Computed properties of KTlHfF6 (P312)

KTlHfF6 was built from CsTlZrF6 (P312) by replacing Zr by Hf, then replacing Cs by K.

Structure relaxed by r2SCAN in our DFT code. Also run on that structure: the hybrid HSE06 (our DFT code). Relaxed separately: PBEsol (our DFT code) and the machine-learned potential PET-MAD-S 1.6.

Computing times, on virtual CPUs of a shared AMD EPYC server
Method | k-points | One run
r2SCAN (our DFT code) | 4×4×4 | 29 s on 1 CPU
PBEsol (our DFT code) | 4×4×4 | 24 s on 1 CPU
SCAN (VASP) | 4×4×4 | not given
HSE06 (our DFT code) | 2×2×2 | 26 s on 1 CPU
HSEsol (VASP) | 2×2×2 | not given
HSE06+BSE (VASP) | 4×4×4 | not given
PET-MAD-S 1.6 | n/a | under 1 s on 1 CPU
One run is the wall time to compute the 9-atom cell from scratch, at fixed geometry with those k-points, plus any analysis of its bands, orbitals and charges, which differs between methods. The time of a method with +BSE in its name includes its semilocal bands and screening, but not the run whose gap it borrows.

A machine-learned potential finds that this structure, once disturbed, distorts and gains at least 15 meV per atom. Spin-orbit coupling is left out of the properties listed below, though the crystal holds Tl.

The crystal is trigonal, P312 (No. 149), with a = 6.461 Å, c = 4.950 Å. Its sites are F 6l (0.4017, 0.3197, 0.274); Hf 1f (2/3, 1/3, 1/2); K 1a (0, 0, 0); Tl 1d (1/3, 2/3, 1/2). K has 6 F at 2.74 Å; Hf has 6 F at 2.01 Å; Tl has 6 F at 2.73 Å.

At 0 K, r2SCAN finds it unstable, with imaginary vibration at the zone centre (down to 37i cm⁻¹).

Property | r2SCAN | HSE06 | PBEsol | PET-MAD-S 1.6
Band gap (eV) | 5.34 | 6.09 | 5.04 | n/a
Formation energy (eV/atom) | −3.383 | n/a | −3.134 | −3.404
Volume per atom (Å³) | 19.89 | n/a | 20.22 | 19.64
Bulk modulus (GPa) | n/a | n/a | 18 | 23
Harmonic-mean electron mass (m_e) | 1.187 | n/a | 1.247 | n/a
Long-wavelength refractive index | 1.48 | n/a | 1.50 | n/a

In r2SCAN the gap is indirect; the valence edge is mainly Tl s and F p; the conduction edge is mainly Tl p. LDA in the program GPAW disagrees on the volume per atom, giving 17.90 Å³. Excitons were added by the Bethe-Salpeter equation (HSE06+BSE, in VASP), on PBEsol bands moved rigidly to the gap of HSE06. In tests, such excitons' binding energies lay up to 35% above those of published calculations. The ions are held still. In a polar crystal their screening weakens the real binding, at times severalfold if it is well under 1 eV. The equation's k-mesh and limited bands can put its refractive index 5% off, or 10% near the absorption edge. HSE06's gap is often 1 to 3 eV too narrow in a wide-gap crystal, and about 1 eV in a thin film, which puts the excitons too low by as much, and an index up to 15% too high. In HSE06+BSE, the lowest direct exciton's binding energy is 1.72 eV, the lowest bright exciton's energy is 4.48 eV and the mean refractive index at 589 nm is 1.68. The binding energy counts from the smallest direct gap, and that exciton is bright.